Relaxed structures: Ru8SeCl19Br4

A second Se atom was put on Cl sites at different distances from the first, in Se-doped Ru2Cl5Br. All runs used one cell of 32 atoms, in which the atoms and the lattice relaxed.

Ru8SeCl19Br4 (Amm2), relaxed in r2SCAN+D3(BJ):
{"group": "Amm2", "cell": {"a": 10.545, "b": 11.321, "c": 12.423}, "sites": [["Br", "4d", 0, 0.2477, 0.4124], ["Br", "4e", 0.5, 0.2493, 0.1659], ["Cl", "2a", 0, 0, 0.0939], ["Cl", "2b", 0.5, 0, 0.3497], ["Cl", "2b", 0.5, 0, 0.849], ["Cl", "4c", 0.1568, 0, 0.8205], ["Cl", "4c", 0.1572, 0, 0.325], ["Cl", "4c", 0.3437, 0, 0.0753], ["Cl", "4c", 0.3443, 0, 0.5784], ["Cl", "8f", 0.1549, 0.2466, 0.1734], ["Cl", "8f", 0.345, 0.2494, 0.4273], ["Ru", "4d", 0, 0.1219, 0.2489], ["Ru", "4d", 0, 0.1224, 0.7418], ["Ru", "4e", 0.5, 0.1248, 0.0019], ["Ru", "4e", 0.5, 0.1249, 0.5026], ["Se", "2a", 0, 0, 0.5907]]}

Ru8SeCl19Br4 (Amm2), relaxed in rVV10:
{"group": "Amm2", "cell": {"a": 10.461, "b": 11.528, "c": 12.377}, "sites": [["Br", "4d", 0, 0.2476, 0.4169], ["Br", "4e", 0.5, 0.2493, 0.1686], ["Cl", "2a", 0, 0, 0.092], ["Cl", "2b", 0.5, 0, 0.346], ["Cl", "2b", 0.5, 0, 0.8454], ["Cl", "4c", 0.1597, 0, 0.3263], ["Cl", "4c", 0.16, 0, 0.8223], ["Cl", "4c", 0.3403, 0, 0.0763], ["Cl", "4c", 0.3411, 0, 0.5798], ["Cl", "8f", 0.1585, 0.247, 0.1722], ["Cl", "8f", 0.3417, 0.2494, 0.4255], ["Ru", "4d", 0, 0.1228, 0.742], ["Ru", "4d", 0, 0.1235, 0.2494], ["Ru", "4e", 0.5, 0.1247, 0.0014], ["Ru", "4e", 0.5, 0.1247, 0.5021], ["Se", "2a", 0, 0, 0.5872]]}

Ru4SeCl9Br2 (Cm), close pair, relaxed in r2SCAN+D3(BJ):
{"group": "Cm", "cell": {"a": 12.432, "b": 11.398, "c": 10.499, "beta": 90.45}, "sites": [["Br", "4b", 0.1673, 0.2517, 0.5024], ["Br", "4b", 0.4069, 0.2567, 0.9998], ["Cl", "2a", 0.0753, 0.5, 0.6585], ["Cl", "2a", 0.0764, 0.5, 0.3446], ["Cl", "2a", 0.0786, 0, 0.6608], ["Cl", "2a", 0.0821, 0, 0.3478], ["Cl", "2a", 0.0874, 0.5, 0.0022], ["Cl", "2a", 0.3204, 0.5, 0.8369], ["Cl", "2a", 0.3223, 0, 0.1543], ["Cl", "2a", 0.3229, 0.5, 0.1617], ["Cl", "2a", 0.3499, 0, 0.4971], ["Cl", "2a", 0.3525, 0.5, 0.501], ["Cl", "4b", 0.1709, 0.2551, 0.8478], ["Cl", "4b", 0.1756, 0.2559, 0.1516], ["Cl", "4b", 0.4287, 0.2499, 0.6561], ["Cl", "4b", 0.4303, 0.2521, 0.3452], ["Ru", "4b", 0.0031, 0.3755, 0.5005], ["Ru", "4b", 0.0052, 0.1248, 0.5021], ["Ru", "4b", 0.2439, 0.1154, 0.9945], ["Ru", "4b", 0.2459, 0.3861, 0.9993], ["Se", "2a", 0.0864, 0, 0.0022], ["Se", "2a", 0.3216, 0, 0.8339]]}

Ru4SeCl9Br2 (Cm), close pair, relaxed in rVV10:
{"group": "Cm", "cell": {"a": 12.349, "b": 11.573, "c": 10.446, "beta": 90.69}, "sites": [["Br", "4b", 0.1704, 0.2517, 0.5016], ["Br", "4b", 0.413, 0.2567, 0.0011], ["Cl", "2a", 0.0765, 0.5, 0.3411], ["Cl", "2a", 0.0776, 0.5, 0.6611], ["Cl", "2a", 0.0809, 0, 0.6637], ["Cl", "2a", 0.0827, 0, 0.3442], ["Cl", "2a", 0.0855, 0.5, 0.0028], ["Cl", "2a", 0.3236, 0.5, 0.8369], ["Cl", "2a", 0.324, 0, 0.1568], ["Cl", "2a", 0.3244, 0.5, 0.1644], ["Cl", "2a", 0.3457, 0, 0.4976], ["Cl", "2a", 0.3481, 0.5, 0.5012], ["Cl", "4b", 0.1697, 0.2553, 0.8429], ["Cl", "4b", 0.1726, 0.2552, 0.1565], ["Cl", "4b", 0.4271, 0.2522, 0.3423], ["Cl", "4b", 0.4274, 0.25, 0.6593], ["Ru", "4b", 0.0025, 0.3754, 0.5002], ["Ru", "4b", 0.0046, 0.1246, 0.5019], ["Ru", "4b", 0.2436, 0.1181, 0.993], ["Ru", "4b", 0.2463, 0.3818, 0.9999], ["Se", "2a", 0.0833, 0, 0.0004], ["Se", "2a", 0.325, 0, 0.8322]]}

Ru4SeCl9Br2 (P1), middle pair, relaxed in r2SCAN+D3(BJ):
32
Lattice="-5.6804 -0.0233 6.1814 -5.6667 0.008 -6.1689 -0.0139 -10.557 0.026" pbc="T T T"
Br -5.644 -0.001 -4.155
Cl -5.665 -3.611 -3.959
Cl -5.668 -6.935 -3.941
Ru -7.052 -5.268 -3.017
Ru -4.291 -5.271 -3.017
Cl -8.48 -6.905 -2.101
Cl -2.861 -6.913 -2.091
Cl -8.487 -3.628 -2.131
Cl -2.856 -3.625 -2.114
Se -2.861 -10.533 -1.942
Cl -8.512 -0.007 -1.923
Cl -5.712 -1.646 -0.953
Cl -5.738 -8.938 -0.901
Br -5.673 -5.328 -0.946
Ru -4.234 -0.011 -0.096
Ru -1.449 -0.001 -0.103
Ru -9.9 -0.019 -0.005
Ru -7.132 -0.022 0
Cl -2.86 -8.921 0.915
Cl -8.517 -1.687 0.935
Cl -2.834 -1.67 0.87
Cl -8.531 -8.928 0.975
Cl -2.776 -5.306 1.241
Cl -8.582 -5.322 1.253
Br -5.712 -0.052 2.035
Se -5.685 -3.667 2.075
Cl -5.68 -6.938 2.207
Ru -7.074 -5.236 3.088
Ru -4.284 -5.23 3.08
Br -5.675 -5.255 5.15
Cl -5.65 -1.669 5.23
Cl -5.659 -8.944 5.267

Ru4SeCl9Br2 (P1), middle pair, relaxed in rVV10:
32
Lattice="-5.7833 -0.0296 6.1722 -5.7657 0.008 -6.1564 -0.0202 -10.4699 0.0315" pbc="T T T"
Br -5.745 -0.001 -4.093
Cl -5.766 -6.905 -3.952
Cl -5.763 -3.564 -3.964
Ru -7.201 -5.231 -3.015
Ru -4.34 -5.234 -3.015
Cl -8.631 -6.906 -2.078
Cl -2.909 -6.91 -2.059
Cl -8.642 -3.557 -2.116
Cl -2.903 -3.556 -2.093
Se -2.92 -10.434 -1.97
Cl -8.688 -10.477 -1.906
Cl -5.809 -1.667 -0.969
Cl -5.844 -8.828 -0.903
Br -5.774 -5.296 -0.925
Ru -1.496 -10.466 -0.064
Ru -4.314 -0.009 -0.09
Ru -10.097 -0.021 0.005
Ru -7.245 -0.024 0.008
Cl -2.886 -1.691 0.891
Cl -8.692 -8.832 1.001
Cl -2.922 -8.814 0.95
Cl -8.672 -1.706 0.95
Cl -8.728 -5.285 1.206
Cl -2.832 -5.264 1.194
Se -5.789 -3.601 2.045
Br -5.82 -0.066 2.088
Cl -5.783 -6.92 2.191
Ru -7.21 -5.197 3.081
Ru -4.351 -5.189 3.072
Br -5.775 -5.216 5.172
Cl -5.762 -1.696 5.215
Cl -5.777 -8.833 5.255

Ru4SeCl9Br2 (Pmm2), far pair, relaxed in r2SCAN+D3(BJ):
{"group": "Pmm2", "cell": {"a": 5.678, "b": 10.429, "c": 6.255}, "sites": [["Br", "1a", 0, 0, 0.3241], ["Br", "1b", 0, 0.5, 0.8331], ["Cl", "1d", 0.5, 0.5, 0.2038], ["Cl", "2g", 0, 0.1571, 0.8453], ["Cl", "2g", 0, 0.3435, 0.3579], ["Cl", "2h", 0.5, 0.159, 0.1419], ["Cl", "2h", 0.5, 0.3429, 0.6573], ["Ru", "2e", 0.2571, 0, 0.9842], ["Ru", "2f", 0.2492, 0.5, 0.5069], ["Se", "1c", 0.5, 0, 0.6836]]}

Ru4SeCl9Br2 (Pmm2), far pair, relaxed in rVV10:
{"group": "Pmm2", "cell": {"a": 5.776, "b": 10.371, "c": 6.232}, "sites": [["Br", "1a", 0, 0, 0.3334], ["Br", "1b", 0, 0.5, 0.8381], ["Cl", "1d", 0.5, 0.5, 0.1959], ["Cl", "2g", 0, 0.1603, 0.8433], ["Cl", "2g", 0, 0.3406, 0.3542], ["Cl", "2h", 0.5, 0.1618, 0.1458], ["Cl", "2h", 0.5, 0.3398, 0.6597], ["Ru", "2e", 0.2557, 0, 0.9851], ["Ru", "2f", 0.2499, 0.5, 0.5055], ["Se", "1c", 0.5, 0, 0.677]]}
